Orthorhombic Co4HfZrNi4 from first principles

This crystal was built from Co2HfSi2 (I4/mmm) by replacing 50% of the Hf by Zr in an ordered pattern, then replacing Si by Ni.

Structure relaxed by PBEsol in a DFT program. Also run on that structure: r2SCAN. Relaxed separately: the machine-learned potential SevenNet-0.

Computing times, on virtual CPUs of a shared Intel Xeon (Granite Rapids) server
Method | k-points | One run
PBEsol | 7×6×7 | 2.3 min on 6 CPUs
r2SCAN | 7×6×7 | 3.4 min on 4 CPUs
SevenNet-0 | n/a | under 1 s on 1 CPU
One run is the wall time to compute the 10-atom cell from scratch, at fixed geometry with those k-points, plus any analysis of its bands, orbitals and charges, which differs between methods.

The cell's proportions changed by 24% as it relaxed. A machine-learned potential finds that this structure, once disturbed, distorts and gains at least 51 meV per atom. The density of states is a broadened average over interpolated bands, and can be 20% or more from the value at the Fermi level itself. The spins were started parallel, and another order may lie lower.

Formation energy (eV/atom): PBEsol gives −0.094, SevenNet-0 gives −0.120
Spin moment per atom (μB): PBEsol gives 0.61, r2SCAN gives 0.72
Volume per atom (Å³): PBEsol gives 12.90, SevenNet-0 gives 13.32
Density of states at E_F (states/eV per atom): PBEsol gives 1.02, r2SCAN gives 0.95

It has no band gap in PBEsol, and the states at the Fermi level are mainly Co d and Ni d.

At 0 K, SevenNet-0 finds it unstable, with imaginary vibration at the zone centre (down to 61i cm⁻¹).

data_Co4HfZrNi4
_symmetry_space_group_name_H-M 'Cmmm'
_symmetry_Int_Tables_number 65
_cell_length_a 4.839
_cell_length_b 11.002
_cell_length_c 4.845
_cell_angle_alpha 90
_cell_angle_beta 90
_cell_angle_gamma 90
loop_
_atom_site_label
_atom_site_fract_x
_atom_site_fract_y
_atom_site_fract_z
Ni1 0 0.397 0
Ni2 0 0.1028 0.5
Co1 0.25 0.25 0.2504
Zr1 0 0 0
Hf1 0 0.5 0.5